Relaxed structures: Ga5P3Sb2

In Ga5P3Sb2, every Ga atom was replaced by B or Al. Each began in the structure of Ga5P3Sb2, and the atoms and the lattice relaxed within its symmetry.

Ga5P3Sb2 (R3m), relaxed in r2SCAN+SOC (our DFT code):
{"group": "R3m", "cell": {"a": 4.05, "c": 49.692}, "sites": [["Ga", "3a", 0, 0, 0.0023], ["Ga", "3a", 0, 0, 0.1996], ["Ga", "3a", 0, 0, 0.3976], ["Ga", "3a", 0, 0, 0.6071], ["Ga", "3a", 0, 0, 0.7927], ["P", "3a", 0, 0, 0.35], ["P", "3a", 0, 0, 0.7454], ["P", "3a", 0, 0, 0.9546], ["Sb", "3a", 0, 0, 0.1469], ["Sb", "3a", 0, 0, 0.5537]]}

Ga5P3Sb2 (R3m), relaxed in mBEEF (VASP):
{"group": "R3m", "cell": {"a": 4.05, "c": 50.188}, "sites": [["Ga", "3a", 0, 0, 0.0023], ["Ga", "3a", 0, 0, 0.1985], ["Ga", "3a", 0, 0, 0.3985], ["Ga", "3a", 0, 0, 0.6062], ["Ga", "3a", 0, 0, 0.7931], ["P", "3a", 0, 0, 0.3508], ["P", "3a", 0, 0, 0.7462], ["P", "3a", 0, 0, 0.9547], ["Sb", "3a", 0, 0, 0.1468], ["Sb", "3a", 0, 0, 0.553]]}

Ga5P3Sb2 (R3m), relaxed in PBEsol0 (our DFT code):
{"group": "R3m", "cell": {"a": 4.013, "c": 49.338}, "sites": [["Ga", "3a", 0, 0, 0.0022], ["Ga", "3a", 0, 0, 0.1996], ["Ga", "3a", 0, 0, 0.3978], ["Ga", "3a", 0, 0, 0.6066], ["Ga", "3a", 0, 0, 0.793], ["P", "3a", 0, 0, 0.3501], ["P", "3a", 0, 0, 0.7456], ["P", "3a", 0, 0, 0.9545], ["Sb", "3a", 0, 0, 0.147], ["Sb", "3a", 0, 0, 0.5536]]}

Ga5P3Sb2 (R3m), relaxed in LDA (CP2K):
{"group": "R3m", "cell": {"a": 4.01, "c": 49.172}, "sites": [["Ga", "3a", 0, 0, 0.2073], ["Ga", "3a", 0, 0, 0.3928], ["Ga", "3a", 0, 0, 0.6024], ["Ga", "3a", 0, 0, 0.8003], ["Ga", "3a", 0, 0, 0.9976], ["P", "3a", 0, 0, 0.0454], ["P", "3a", 0, 0, 0.2547], ["P", "3a", 0, 0, 0.6501], ["Sb", "3a", 0, 0, 0.4462], ["Sb", "3a", 0, 0, 0.8531]]}

B5P3Sb2 (R3m), relaxed in r2SCAN (our DFT code):
{"group": "R3m", "cell": {"a": 3.422, "c": 41.969}, "sites": [["B", "3a", 0, 0, 0.2082], ["B", "3a", 0, 0, 0.3922], ["B", "3a", 0, 0, 0.6025], ["B", "3a", 0, 0, 0.8007], ["B", "3a", 0, 0, 0.9975], ["P", "3a", 0, 0, 0.0444], ["P", "3a", 0, 0, 0.2541], ["P", "3a", 0, 0, 0.6493], ["Sb", "3a", 0, 0, 0.4469], ["Sb", "3a", 0, 0, 0.8541]]}

B5P3Sb2 (R3m), relaxed in PBEsol (our DFT code):
{"group": "R3m", "cell": {"a": 3.405, "c": 41.804}, "sites": [["B", "3a", 0, 0, 0.0025], ["B", "3a", 0, 0, 0.1992], ["B", "3a", 0, 0, 0.3975], ["B", "3a", 0, 0, 0.6079], ["B", "3a", 0, 0, 0.7916], ["P", "3a", 0, 0, 0.3506], ["P", "3a", 0, 0, 0.7457], ["P", "3a", 0, 0, 0.9556], ["Sb", "3a", 0, 0, 0.146], ["Sb", "3a", 0, 0, 0.5534]]}

B5P3Sb2 (R3m), relaxed in r2SCAN+SOC (our DFT code):
{"group": "R3m", "cell": {"a": 3.422, "c": 41.968}, "sites": [["B", "3a", 0, 0, 0.0025], ["B", "3a", 0, 0, 0.1993], ["B", "3a", 0, 0, 0.3975], ["B", "3a", 0, 0, 0.6078], ["B", "3a", 0, 0, 0.7918], ["P", "3a", 0, 0, 0.3507], ["P", "3a", 0, 0, 0.7459], ["P", "3a", 0, 0, 0.9556], ["Sb", "3a", 0, 0, 0.1459], ["Sb", "3a", 0, 0, 0.5531]]}

B5P3Sb2 (R3m), relaxed in PBEsol0 (our DFT code):
{"group": "R3m", "cell": {"a": 3.391, "c": 41.623}, "sites": [["B", "3a", 0, 0, 0.2081], ["B", "3a", 0, 0, 0.3923], ["B", "3a", 0, 0, 0.6024], ["B", "3a", 0, 0, 0.8008], ["B", "3a", 0, 0, 0.9975], ["P", "3a", 0, 0, 0.0445], ["P", "3a", 0, 0, 0.2542], ["P", "3a", 0, 0, 0.6494], ["Sb", "3a", 0, 0, 0.4468], ["Sb", "3a", 0, 0, 0.854]]}

B5P3Sb2 (R3m), relaxed in HSE06 (our DFT code):
{"group": "R3m", "cell": {"a": 3.409, "c": 41.833}, "sites": [["B", "3a", 0, 0, 0.2082], ["B", "3a", 0, 0, 0.3923], ["B", "3a", 0, 0, 0.6024], ["B", "3a", 0, 0, 0.8007], ["B", "3a", 0, 0, 0.9975], ["P", "3a", 0, 0, 0.0445], ["P", "3a", 0, 0, 0.2542], ["P", "3a", 0, 0, 0.6493], ["Sb", "3a", 0, 0, 0.4468], ["Sb", "3a", 0, 0, 0.854]]}

B5P3Sb2 (R3m), relaxed in LDA (CP2K):
{"group": "R3m", "cell": {"a": 3.386, "c": 41.499}, "sites": [["B", "3a", 0, 0, 0.0025], ["B", "3a", 0, 0, 0.1993], ["B", "3a", 0, 0, 0.3975], ["B", "3a", 0, 0, 0.6078], ["B", "3a", 0, 0, 0.7918], ["P", "3a", 0, 0, 0.3506], ["P", "3a", 0, 0, 0.7458], ["P", "3a", 0, 0, 0.9555], ["Sb", "3a", 0, 0, 0.1459], ["Sb", "3a", 0, 0, 0.5532]]}

Al5P3Sb2 (R3m), relaxed in r2SCAN+SOC (our DFT code):
{"group": "R3m", "cell": {"a": 4.065, "c": 50.038}, "sites": [["Al", "3a", 0, 0, 0.0023], ["Al", "3a", 0, 0, 0.1998], ["Al", "3a", 0, 0, 0.3974], ["Al", "3a", 0, 0, 0.6073], ["Al", "3a", 0, 0, 0.7924], ["P", "3a", 0, 0, 0.3499], ["P", "3a", 0, 0, 0.745], ["P", "3a", 0, 0, 0.9548], ["Sb", "3a", 0, 0, 0.1469], ["Sb", "3a", 0, 0, 0.5542]]}

Al5P3Sb2 (R3m), relaxed in mBEEF (VASP):
{"group": "R3m", "cell": {"a": 4.058, "c": 49.939}, "sites": [["Al", "3a", 0, 0, 0.2077], ["Al", "3a", 0, 0, 0.3926], ["Al", "3a", 0, 0, 0.6026], ["Al", "3a", 0, 0, 0.8002], ["Al", "3a", 0, 0, 0.9976], ["P", "3a", 0, 0, 0.0451], ["P", "3a", 0, 0, 0.2551], ["P", "3a", 0, 0, 0.6501], ["Sb", "3a", 0, 0, 0.4458], ["Sb", "3a", 0, 0, 0.8532]]}

Al5P3Sb2 (R3m), relaxed in PBEsol0 (our DFT code):
{"group": "R3m", "cell": {"a": 4.036, "c": 49.709}, "sites": [["Al", "3a", 0, 0, 0.2076], ["Al", "3a", 0, 0, 0.3927], ["Al", "3a", 0, 0, 0.6025], ["Al", "3a", 0, 0, 0.8002], ["Al", "3a", 0, 0, 0.9977], ["P", "3a", 0, 0, 0.0453], ["P", "3a", 0, 0, 0.2551], ["P", "3a", 0, 0, 0.6501], ["Sb", "3a", 0, 0, 0.4457], ["Sb", "3a", 0, 0, 0.853]]}

Al5P3Sb2 (R3m), held on the lattice of Ga5P3Sb2, relaxed in r2SCAN (our DFT code):
{"group": "R3m", "cell": {"a": 4.051, "c": 49.694}, "sites": [["Al", "3a", 0, 0, 0.0024], ["Al", "3a", 0, 0, 0.1998], ["Al", "3a", 0, 0, 0.3975], ["Al", "3a", 0, 0, 0.6074], ["Al", "3a", 0, 0, 0.7923], ["P", "3a", 0, 0, 0.3499], ["P", "3a", 0, 0, 0.7449], ["P", "3a", 0, 0, 0.9548], ["Sb", "3a", 0, 0, 0.1469], ["Sb", "3a", 0, 0, 0.5543]]}

Al5P3Sb2 (R3m), held on the lattice of Ga5P3Sb2, relaxed in PBEsol (our DFT code):
{"group": "R3m", "cell": {"a": 4.037, "c": 49.569}, "sites": [["Al", "3a", 0, 0, 0.0024], ["Al", "3a", 0, 0, 0.1998], ["Al", "3a", 0, 0, 0.3974], ["Al", "3a", 0, 0, 0.6075], ["Al", "3a", 0, 0, 0.7922], ["P", "3a", 0, 0, 0.3498], ["P", "3a", 0, 0, 0.7447], ["P", "3a", 0, 0, 0.9548], ["Sb", "3a", 0, 0, 0.1469], ["Sb", "3a", 0, 0, 0.5545]]}

Al5P3Sb2 (R3m), held on the lattice of Ga5P3Sb2, relaxed in r2SCAN+SOC (our DFT code):
{"group": "R3m", "cell": {"a": 4.05, "c": 49.692}, "sites": [["Al", "3a", 0, 0, 0.2077], ["Al", "3a", 0, 0, 0.3926], ["Al", "3a", 0, 0, 0.6025], ["Al", "3a", 0, 0, 0.8002], ["Al", "3a", 0, 0, 0.9976], ["P", "3a", 0, 0, 0.0453], ["P", "3a", 0, 0, 0.2551], ["P", "3a", 0, 0, 0.6501], ["Sb", "3a", 0, 0, 0.4457], ["Sb", "3a", 0, 0, 0.8531]]}

Al5P3Sb2 (R3m), held on the lattice of Ga5P3Sb2, relaxed in PBEsol0 (our DFT code):
{"group": "R3m", "cell": {"a": 4.013, "c": 49.34}, "sites": [["Al", "3a", 0, 0, 0.0024], ["Al", "3a", 0, 0, 0.1998], ["Al", "3a", 0, 0, 0.3975], ["Al", "3a", 0, 0, 0.6074], ["Al", "3a", 0, 0, 0.7923], ["P", "3a", 0, 0, 0.3498], ["P", "3a", 0, 0, 0.7448], ["P", "3a", 0, 0, 0.9547], ["Sb", "3a", 0, 0, 0.147], ["Sb", "3a", 0, 0, 0.5544]]}

Al5P3Sb2 (R3m), held on the lattice of Ga5P3Sb2, relaxed in HSE06 (our DFT code):
{"group": "R3m", "cell": {"a": 4.054, "c": 49.815}, "sites": [["Al", "3a", 0, 0, 0.0023], ["Al", "3a", 0, 0, 0.1998], ["Al", "3a", 0, 0, 0.3975], ["Al", "3a", 0, 0, 0.6073], ["Al", "3a", 0, 0, 0.7923], ["P", "3a", 0, 0, 0.3499], ["P", "3a", 0, 0, 0.7449], ["P", "3a", 0, 0, 0.9548], ["Sb", "3a", 0, 0, 0.1469], ["Sb", "3a", 0, 0, 0.5542]]}

Al5P3Sb2 (R3m), held on the lattice of Ga5P3Sb2, relaxed in LDA (CP2K):
{"group": "R3m", "cell": {"a": 4.01, "c": 49.164}, "sites": [["Al", "3a", 0, 0, 0.0024], ["Al", "3a", 0, 0, 0.1998], ["Al", "3a", 0, 0, 0.3975], ["Al", "3a", 0, 0, 0.6073], ["Al", "3a", 0, 0, 0.7925], ["P", "3a", 0, 0, 0.3498], ["P", "3a", 0, 0, 0.7449], ["P", "3a", 0, 0, 0.9546], ["Sb", "3a", 0, 0, 0.1469], ["Sb", "3a", 0, 0, 0.5542]]}
